Relaxed structures from a DFT study of P on O's site in Si2ON2 (Cmc21)

They can include metastable forms and reference structures, such as a clean host or a free molecule. Learned potentials proposed many of the starting structures, and made any amorphous part.

A periodic cell (N32O15PSi32, net moment 1 μB), relaxed in DD-RSH-CAM:
80
Lattice="8.8846 -5.5009 0 -8.8846 -5.5009 0 0 -5.5009 -9.712" pbc="T T T"
Si -7.063 -10.154 -9.708
Si -1.578 -10.233 -9.695
Si 1.582 -10.232 -9.695
Si 7.068 -10.156 -9.708
O -4.521 -12.574 -9.574
O 4.527 -12.572 -9.579
P 0.003 -14.494 -9.531
O 0.002 -10.005 -9.468
N -6.923 -11.684 -8.943
N -2.027 -11.715 -8.933
N 2.033 -11.714 -8.933
N 6.929 -11.686 -8.943
N -6.074 -8.968 -8.939
N -2.447 -8.951 -8.932
N 6.079 -8.97 -8.94
N 2.451 -8.949 -8.933
Si -1.574 -11.858 -7.283
Si 1.579 -11.857 -7.283
Si -2.803 -9.083 -7.256
Si 2.807 -9.082 -7.256
Si -1.573 -6.3 -7.28
Si 1.578 -6.299 -7.28
Si -5.904 -9.077 -7.246
Si 5.909 -9.078 -7.246
O 0.002 -12.141 -7.097
O 0.003 -6.521 -7.055
O -4.355 -9.349 -6.927
O 4.359 -9.349 -6.928
N -2.486 -13.093 -6.515
N 2.491 -13.091 -6.515
N -6.852 -10.324 -6.525
N -1.918 -10.349 -6.515
N 1.922 -10.348 -6.516
N 6.856 -10.325 -6.524
N -2.418 -7.581 -6.512
N 2.424 -7.579 -6.512
Si -2.862 -7.444 -4.859
Si 2.867 -7.443 -4.859
Si -1.579 -4.7 -4.868
Si 1.584 -4.699 -4.869
Si -1.565 -10.2 -4.845
Si 1.57 -10.198 -4.845
Si -6.018 -7.446 -4.849
Si 6.024 -7.447 -4.849
O -4.439 -7.194 -4.651
O 4.445 -7.194 -4.65
O 0.002 -4.464 -4.704
O 0.002 -9.928 -4.601
N -1.978 -11.691 -4.088
N 1.984 -11.69 -4.087
N -6.46 -8.93 -4.089
N -2.467 -8.94 -4.094
N 2.471 -8.939 -4.094
N 6.464 -8.931 -4.088
N -1.991 -6.184 -4.085
N 1.997 -6.183 -4.085
Si -2.927 -9.077 -2.448
Si 2.931 -9.074 -2.448
Si -1.577 -6.359 -2.425
Si 1.581 -6.358 -2.425
Si -7.294 -6.312 -2.423
Si 7.3 -6.314 -2.423
Si -2.8 -3.588 -2.428
Si 2.804 -3.588 -2.429
O -4.502 -9.304 -2.251
O 4.506 -9.3 -2.251
O 0.002 -6.634 -2.257
O 0.003 -11.945 -2.213
N -2.143 -10.38 -1.664
N 2.148 -10.378 -1.664
N -2.495 -7.601 -1.656
N 2.498 -7.6 -1.655
N 1.961 -4.863 -1.65
N -6.513 -7.622 -1.649
N 6.521 -7.624 -1.649
N -1.958 -4.865 -1.65
Si -2.963 -7.433 -0.001
Si 2.969 -7.431 -0.002
Si -2.808 -1.957 -0.005
Si 2.813 -1.956 -0.004

A periodic cell (N32O15PSi32, charge -1), relaxed in DD-RSH-CAM:
80
Lattice="8.8846 -5.5009 0 -8.8846 -5.5009 0 0 -5.5009 -9.712" pbc="T T T"
Si -1.585 -10.228 -9.701
Si 1.584 -10.228 -9.701
Si -7.18 -10.131 -9.693
Si 7.18 -10.132 -9.693
O -4.507 -12.556 -9.587
O 4.507 -12.554 -9.59
O -0.001 -9.987 -9.485
P 0 -14.552 -9.107
N -6.923 -11.693 -8.957
N 6.923 -11.694 -8.957
N -6.059 -8.987 -8.973
N 6.059 -8.988 -8.973
N -2.02 -11.715 -8.941
N 2.019 -11.715 -8.941
N -2.463 -8.949 -8.943
N 2.461 -8.948 -8.943
Si -1.574 -11.855 -7.289
Si 1.573 -11.854 -7.289
Si -5.922 -9.081 -7.277
Si -2.819 -9.074 -7.265
Si 2.818 -9.073 -7.265
Si 5.922 -9.082 -7.277
Si -1.567 -6.291 -7.302
Si 1.566 -6.29 -7.302
O 0 -12.064 -7.049
O 0 -6.538 -7.038
O -4.37 -9.323 -6.93
O 4.368 -9.323 -6.931
N -2.475 -13.099 -6.526
N 2.474 -13.098 -6.526
N -6.82 -10.343 -6.517
N -1.949 -10.349 -6.522
N 1.948 -10.348 -6.522
N 6.819 -10.344 -6.516
N -2.41 -7.58 -6.52
N 2.41 -7.579 -6.52
Si -1.573 -10.203 -4.857
Si 1.572 -10.203 -4.857
Si -6.023 -7.451 -4.862
Si 6.022 -7.452 -4.862
Si -2.859 -7.446 -4.87
Si 2.859 -7.446 -4.87
Si -1.587 -4.704 -4.88
Si 1.586 -4.704 -4.88
O -4.441 -7.199 -4.669
O 4.441 -7.199 -4.668
O 0 -4.467 -4.724
O 0 -9.937 -4.629
N -1.989 -11.691 -4.093
N 1.989 -11.691 -4.093
N -6.462 -8.933 -4.093
N -2.46 -8.94 -4.099
N 2.46 -8.939 -4.099
N 6.461 -8.933 -4.092
N -1.994 -6.186 -4.087
N 1.993 -6.186 -4.087
Si -2.905 -9.086 -2.443
Si 2.904 -9.085 -2.444
Si -1.581 -6.357 -2.427
Si 1.58 -6.357 -2.426
Si -7.297 -6.31 -2.423
Si 7.297 -6.311 -2.423
Si -2.819 -3.587 -2.433
Si 2.818 -3.587 -2.433
O -4.488 -9.317 -2.268
O 4.487 -9.316 -2.267
O -0.001 -6.615 -2.259
O 0 -11.999 -2.239
N -2.099 -10.369 -1.662
N 2.098 -10.369 -1.663
N -6.495 -7.619 -1.659
N -2.498 -7.597 -1.668
N 2.496 -7.597 -1.668
N 6.495 -7.62 -1.659
N -1.969 -4.861 -1.656
N 1.967 -4.86 -1.656
Si -2.953 -7.449 -0.008
Si 2.953 -7.448 -0.009
Si -2.827 -1.942 -0.01
Si 2.826 -1.942 -0.009

A periodic cell (N32O15PSi32, charge +1, net moment 2 μB), relaxed in DD-RSH-CAM:
80
Lattice="8.8846 -5.5009 0 -8.8846 -5.5009 0 0 -5.5009 -9.712" pbc="T T T"
Si -1.577 -10.218 -9.71
Si 1.571 -10.218 -9.71
O -4.499 -12.635 -9.534
O 4.495 -12.628 -9.541
O -0.003 -9.977 -9.492
P -0.006 -14.376 -9.336
N -6.924 -11.7 -8.949
N -2.013 -11.701 -8.939
N 2.008 -11.701 -8.939
N 6.921 -11.703 -8.948
N -2.453 -8.953 -8.942
N 2.445 -8.951 -8.942
N -6.232 -8.945 -8.944
N 6.233 -8.946 -8.944
Si -1.58 -11.834 -7.279
Si 1.575 -11.834 -7.279
Si -2.833 -9.082 -7.272
Si 2.828 -9.081 -7.273
Si -1.577 -6.319 -7.273
Si 1.574 -6.318 -7.273
Si -5.96 -9.073 -7.235
Si 5.957 -9.074 -7.235
O -0.002 -12.095 -7.082
O -0.002 -6.559 -7.08
O 4.396 -9.351 -7.026
O -4.4 -9.35 -7.02
N -2.473 -13.088 -6.516
N 2.469 -13.086 -6.516
N -6.889 -10.327 -6.527
N -1.957 -10.34 -6.514
N 1.953 -10.339 -6.514
N 6.884 -10.328 -6.527
N -2.448 -7.582 -6.52
N 2.446 -7.58 -6.521
Si -1.571 -10.192 -4.852
Si 1.568 -10.191 -4.852
Si -6.02 -7.439 -4.851
Si -2.869 -7.438 -4.861
Si 2.866 -7.437 -4.862
Si 6.017 -7.44 -4.851
Si -1.577 -4.693 -4.862
Si 1.574 -4.692 -4.862
O -4.445 -7.181 -4.654
O 4.442 -7.181 -4.654
O -0.002 -4.438 -4.676
O -0.002 -9.922 -4.624
N -1.979 -11.687 -4.093
N 1.976 -11.686 -4.092
N -6.44 -8.932 -4.095
N -2.468 -8.933 -4.097
N 2.464 -8.931 -4.098
N 6.435 -8.934 -4.095
N -1.987 -6.182 -4.095
N 1.983 -6.182 -4.095
Si -2.91 -9.066 -2.454
Si 2.905 -9.064 -2.454
Si -7.308 -6.335 -2.44
Si -1.576 -6.344 -2.437
Si 1.571 -6.343 -2.437
Si 7.304 -6.337 -2.44
Si -2.836 -3.592 -2.436
Si 2.832 -3.592 -2.436
O -0.002 -12.012 -2.204
O -4.475 -9.328 -2.228
O 4.47 -9.326 -2.229
O -0.003 -6.623 -2.24
N -2.073 -10.362 -1.677
N 2.068 -10.36 -1.677
N -6.473 -7.611 -1.663
N -2.482 -7.592 -1.661
N 2.476 -7.591 -1.661
N 6.471 -7.613 -1.663
N -1.974 -4.857 -1.66
N 1.968 -4.856 -1.66
Si -2.934 -7.406 -0.018
Si 2.93 -7.405 -0.018
Si -7.066 -4.711 -0.018
Si 7.066 -4.715 -0.019
Si -2.832 -1.977 -0.013
Si 2.828 -1.977 -0.012
